Relaxed structures: PbSiGe2

Films of PbSiGe2 were cut with (010) or (100) faces. Each has the bulk's composition, and bare surfaces. Indices refer to the conventional cell of the ordered crystal (Pmn21). On the cubic axes of the simpler crystal in which Si and Pb aren't told apart, (010) is of the type {110} and (100) is of the type {110}. The in-plane lattice was held at the bulk's, and all atoms relaxed.

The (010) surface of PbSiGe2 (Pmn21), 8.5 Å film, relaxed in PBE (GPAW):
8
Lattice="6.0388 0 0 0 4.1962 0 0 0 19.1577" pbc="T T F"
Pb 2.915 2.098 6.176
Ge 4.408 0 7.196
Si 0.204 0 8.681
Ge 1.531 2.098 8.699
Ge 4.55 0 10.458
Si 3.224 2.098 10.476
Ge 1.389 2.098 11.962
Pb 5.934 0 12.982
